Relaxed structures: In5GaAs3Sb3

In In5GaAs3Sb3, every As atom was replaced by N or P. Each began in the structure of In5GaAs3Sb3, and the atoms and the lattice relaxed within its symmetry.

In5GaAs3Sb3 (Pmm2), relaxed in WC (SIESTA):
{"group": "Pmm2", "cell": {"a": 4.435, "b": 4.447, "c": 18.798}, "sites": [["As", "1b", 0, 0.5, 0.418], ["As", "1c", 0.5, 0, 0.2591], ["As", "1c", 0.5, 0, 0.9186], ["Ga", "1d", 0.5, 0.5, 0.4872], ["In", "1a", 0, 0, 0.3385], ["In", "1a", 0, 0, 0.6577], ["In", "1a", 0, 0, 0.9986], ["In", "1d", 0.5, 0.5, 0.1799], ["In", "1d", 0.5, 0.5, 0.8392], ["Sb", "1b", 0, 0.5, 0.0889], ["Sb", "1b", 0, 0.5, 0.7481], ["Sb", "1c", 0.5, 0, 0.5663]]}

In5GaN3Sb3 (Pmm2), unstable to distortion according to a learned potential, relaxed in r2SCAN (VASP):
{"group": "Pmm2", "cell": {"a": 3.546, "b": 4.206, "c": 18.553}, "sites": [["Ga", "1d", 0.5, 0.5, 0.4451], ["In", "1a", 0, 0, 0.3379], ["In", "1a", 0, 0, 0.6529], ["In", "1a", 0, 0, 0.994], ["In", "1d", 0.5, 0.5, 0.2227], ["In", "1d", 0.5, 0.5, 0.881], ["N", "1b", 0, 0.5, 0.3929], ["N", "1c", 0.5, 0, 0.2714], ["N", "1c", 0.5, 0, 0.9249], ["Sb", "1b", 0, 0.5, 0.0949], ["Sb", "1b", 0, 0.5, 0.7492], ["Sb", "1c", 0.5, 0, 0.5331]]}

In5GaN3Sb3 (Pmm2), unstable to distortion according to a learned potential, relaxed in PBEsol (VASP):
{"group": "Pmm2", "cell": {"a": 3.431, "b": 4.187, "c": 18.902}, "sites": [["Ga", "1d", 0.5, 0.5, 0.443], ["In", "1a", 0, 0, 0.3374], ["In", "1a", 0, 0, 0.6543], ["In", "1a", 0, 0, 0.9961], ["In", "1d", 0.5, 0.5, 0.2228], ["In", "1d", 0.5, 0.5, 0.8843], ["N", "1b", 0, 0.5, 0.3909], ["N", "1c", 0.5, 0, 0.2686], ["N", "1c", 0.5, 0, 0.9262], ["Sb", "1b", 0, 0.5, 0.0955], ["Sb", "1b", 0, 0.5, 0.751], ["Sb", "1c", 0.5, 0, 0.5299]]}

In5GaP3Sb3 (Pmm2), relaxed in r2SCAN (VASP):
{"group": "Pmm2", "cell": {"a": 4.343, "b": 4.36, "c": 18.501}, "sites": [["Ga", "1d", 0.5, 0.5, 0.4805], ["In", "1a", 0, 0, 0.3379], ["In", "1a", 0, 0, 0.6563], ["In", "1a", 0, 0, 0.9977], ["In", "1d", 0.5, 0.5, 0.1851], ["In", "1d", 0.5, 0.5, 0.8439], ["P", "1b", 0, 0.5, 0.4142], ["P", "1c", 0.5, 0, 0.2614], ["P", "1c", 0.5, 0, 0.9204], ["Sb", "1b", 0, 0.5, 0.0911], ["Sb", "1b", 0, 0.5, 0.7495], ["Sb", "1c", 0.5, 0, 0.5619]]}

In5GaP3Sb3 (Pmm2), relaxed in PBEsol (VASP):
{"group": "Pmm2", "cell": {"a": 4.321, "b": 4.343, "c": 18.405}, "sites": [["Ga", "1d", 0.5, 0.5, 0.4801], ["In", "1a", 0, 0, 0.3379], ["In", "1a", 0, 0, 0.6563], ["In", "1a", 0, 0, 0.9977], ["In", "1d", 0.5, 0.5, 0.1853], ["In", "1d", 0.5, 0.5, 0.8442], ["P", "1b", 0, 0.5, 0.4142], ["P", "1c", 0.5, 0, 0.2614], ["P", "1c", 0.5, 0, 0.9205], ["Sb", "1b", 0, 0.5, 0.0911], ["Sb", "1b", 0, 0.5, 0.7496], ["Sb", "1c", 0.5, 0, 0.5617]]}

In5GaP3Sb3 (Pmm2), relaxed in WC (SIESTA):
{"group": "Pmm2", "cell": {"a": 4.351, "b": 4.371, "c": 18.501}, "sites": [["Ga", "1d", 0.5, 0.5, 0.4804], ["In", "1a", 0, 0, 0.3378], ["In", "1a", 0, 0, 0.6564], ["In", "1a", 0, 0, 0.9979], ["In", "1d", 0.5, 0.5, 0.185], ["In", "1d", 0.5, 0.5, 0.8439], ["P", "1b", 0, 0.5, 0.4142], ["P", "1c", 0.5, 0, 0.2612], ["P", "1c", 0.5, 0, 0.9205], ["Sb", "1b", 0, 0.5, 0.091], ["Sb", "1b", 0, 0.5, 0.7496], ["Sb", "1c", 0.5, 0, 0.562]]}

In5GaP3Sb3 (Pmm2), held on the lattice of In5GaAs3Sb3, relaxed in r2SCAN (VASP):
{"group": "Pmm2", "cell": {"a": 4.425, "b": 4.437, "c": 18.802}, "sites": [["Ga", "1d", 0.5, 0.5, 0.4808], ["In", "1a", 0, 0, 0.3376], ["In", "1a", 0, 0, 0.6565], ["In", "1a", 0, 0, 0.9979], ["In", "1d", 0.5, 0.5, 0.1847], ["In", "1d", 0.5, 0.5, 0.8438], ["P", "1b", 0, 0.5, 0.4139], ["P", "1c", 0.5, 0, 0.2612], ["P", "1c", 0.5, 0, 0.9205], ["Sb", "1b", 0, 0.5, 0.091], ["Sb", "1b", 0, 0.5, 0.7497], ["Sb", "1c", 0.5, 0, 0.5623]]}

In5GaP3Sb3 (Pmm2), held on the lattice of In5GaAs3Sb3, relaxed in PBEsol (VASP):
{"group": "Pmm2", "cell": {"a": 4.408, "b": 4.421, "c": 18.698}, "sites": [["Ga", "1d", 0.5, 0.5, 0.4804], ["In", "1a", 0, 0, 0.3376], ["In", "1a", 0, 0, 0.6565], ["In", "1a", 0, 0, 0.9979], ["In", "1d", 0.5, 0.5, 0.1849], ["In", "1d", 0.5, 0.5, 0.844], ["P", "1b", 0, 0.5, 0.4139], ["P", "1c", 0.5, 0, 0.2612], ["P", "1c", 0.5, 0, 0.9206], ["Sb", "1b", 0, 0.5, 0.091], ["Sb", "1b", 0, 0.5, 0.7497], ["Sb", "1c", 0.5, 0, 0.5623]]}
